Relaxed structures: LaMnZn2

Biaxial strain was applied to LaMnZn2 in the (001) plane. Positive strain is tensile. Indices refer to the conventional cell of the ordered crystal (P4/mmm). The atoms and the rest of the lattice relaxed, so that the only stress is the imposed one.

LaMnZn2 (P4/mmm), -0.75% biaxial strain in the (001) plane, spin-polarized, relaxed in PBEsol (VASP):
{"group": "P4/mmm", "cell": {"a": 3.184, "c": 7.196}, "sites": [["La", "1b", 0, 0, 0.5], ["Mn", "1a", 0, 0, 0], ["Zn", "2h", 0.5, 0.5, 0.1838]]}

LaMnZn2 (P4/mmm), -1.5% biaxial strain in the (001) plane, spin-polarized, relaxed in PBEsol (VASP):
{"group": "P4/mmm", "cell": {"a": 3.16, "c": 7.251}, "sites": [["La", "1b", 0, 0, 0.5], ["Mn", "1a", 0, 0, 0], ["Zn", "2h", 0.5, 0.5, 0.1842]]}

LaMnZn2 (P4/mmm), -2.25% biaxial strain in the (001) plane, spin-polarized, relaxed in PBEsol (VASP):
{"group": "P4/mmm", "cell": {"a": 3.135, "c": 7.306}, "sites": [["La", "1b", 0, 0, 0.5], ["Mn", "1a", 0, 0, 0], ["Zn", "2h", 0.5, 0.5, 0.1848]]}

LaMnZn2 (P4/mmm), -2.25% biaxial strain in the (001) plane, other dimensions held, spin-polarized, relaxed in PBEsol (VASP):
{"group": "P4/mmm", "cell": {"a": 3.135, "c": 7.143}, "sites": [["La", "1b", 0, 0, 0.5], ["Mn", "1a", 0, 0, 0], ["Zn", "2h", 0.5, 0.5, 0.1848]]}
